Relaxed structures: SmFeO3

Films of SmFeO3 were cut with (001) or (100) faces. Each has the bulk's composition, and bare surfaces. The in-plane lattice was held at the bulk's, and all atoms relaxed.

SmFeO3 (Pnma), spin-polarized, relaxed in PBEsol:
{"group": "Pnma", "cell": {"a": 5.328, "b": 7.544, "c": 5.331}, "sites": [["Fe", "4a", 0, 0, 0], ["O", "4c", 0.006, 0.75, 0.9437], ["O", "8d", 0.2151, 0.5292, 0.2847], ["Sm", "4c", 0.0283, 0.25, 0.5036]]}

SmFeO3 (Pnma), spin-polarized, relaxed in r2SCAN:
{"group": "Pnma", "cell": {"a": 5.589, "b": 7.698, "c": 5.434}, "sites": [["Fe", "4a", 0, 0, 0], ["O", "4c", 0.0258, 0.75, 0.9103], ["O", "8d", 0.1997, 0.5467, 0.301], ["Sm", "4c", 0.0506, 0.25, 0.5109]]}
